KLiNb2Se6 (R3)

This crystal was built from LiNbO3 (R-3) by replacing 50% of the Li by K in an ordered pattern, then replacing O by Se.

Method
Quantum ESPRESSO relaxed the cell in PBEsol, with GBRV 1.5 ultrasoft PBEsol pseudopotentials, cutoffs of 45 Ry for the orbitals and 360 Ry for the density, and Gaussian smearing of 0.02 eV. That geometry also served for the hybrid HSE06 (VASP). A copy was also relaxed with the machine-learned potential SevenNet-0.

Computing times, on virtual CPUs of a shared Intel Xeon server
Method | k-points | One run
PBEsol (Quantum ESPRESSO) | 4×4×4 | 2.2 min on 6 CPUs
r2SCAN (VASP) | 4×4×4 | not given
DD-r2SCANH (VASP) | 3×3×3 | not given
HSE06 (VASP) | 3×3×3 | not given
SevenNet-0 | n/a | under 1 s on 1 CPU
One run is the wall time to compute the 10-atom cell from scratch, at fixed geometry with those k-points, plus any analysis of its bands, orbitals and charges, which differs between methods. One run of DD-r2SCANH (VASP) leaves out the run for its permittivity.

An atom moved by 1.3 Å as the cell relaxed, so its bonds may not be those that it was built with.

Properties
Property | PBEsol | HSE06 | SevenNet-0
Band gap (eV) | 0.59 | 1.22 | n/a
Formation energy (eV/atom) | −0.845 | n/a | −0.896
Volume per atom (Å³) | 28.42 | n/a | 28.97
Bulk modulus (GPa) | n/a | n/a | 15

In PBEsol the gap is indirect; the valence edge is mainly Se p; the conduction edge is mainly Nb d.

Stability
At 0 K, PBEsol in the program VASP finds no imaginary vibration at the zone centre.

Structure
The crystal is trigonal (R3). Its primitive cell in JSON:
{"lattice_angstrom": [[3.1862, 1.8396, 8.0814], [-3.1862, 1.8396, 8.0814], [0.0, -3.6792, 8.0814]], "species": ["K", "Li", "Se", "Se", "Se", "Se", "Se", "Se", "Nb", "Nb"], "fractional": [[0.8532, 0.8532, 0.8532], [0.0166, 0.0166, 0.0166], [0.0649, 0.4299, 0.7399], [0.9699, 0.5946, 0.2981], [0.4299, 0.7399, 0.0649], [0.5946, 0.2981, 0.9699], [0.7399, 0.0649, 0.4299], [0.2981, 0.9699, 0.5946], [0.67, 0.67, 0.67], [0.363, 0.363, 0.363]]}